Relaxed structures: PbTiO3

In PbTiO3, every Pb atom was replaced by Ca, Sr or Ba. Each began in the structure of PbTiO3, and the atoms and the lattice relaxed within its symmetry.

CaTiO3 (P4mm), unstable to distortion according to a learned potential, relaxed in LDA (VASP):
{"group": "P4mm", "cell": {"a": 3.783, "c": 3.935}, "sites": [["Ca", "1a", 0, 0, 0.1169], ["O", "1b", 0.5, 0.5, 0.0197], ["O", "2c", 0, 0.5, 0.4955], ["Ti", "1b", 0.5, 0.5, 0.5626]]}

SrTiO3 (P4mm), relaxed in LDA (VASP):
{"group": "P4mm", "cell": {"a": 3.862, "c": 3.862}, "sites": [["O", "1b", 0.5, 0.5, 0.0372], ["O", "2c", 0, 0.5, 0.5367], ["Sr", "1a", 0, 0, 0.0396], ["Ti", "1b", 0.5, 0.5, 0.54]]}

BaTiO3 (P4mm), relaxed in LDA (VASP):
{"group": "P4mm", "cell": {"a": 3.932, "c": 3.97}, "sites": [["Ba", "1a", 0, 0, 0.0446], ["O", "1b", 0.5, 0.5, 0.0265], ["O", "2c", 0, 0.5, 0.5319], ["Ti", "1b", 0.5, 0.5, 0.5554]]}

CaTiO3 (P4mm), held on the lattice of PbTiO3, relaxed in LDA (VASP):
{"group": "P4mm", "cell": {"a": 3.865, "c": 4.031}, "sites": [["Ca", "1a", 0, 0, 0.1407], ["O", "1b", 0.5, 0.5, 0.0074], ["O", "2c", 0, 0.5, 0.4889], ["Ti", "1b", 0.5, 0.5, 0.5642]]}
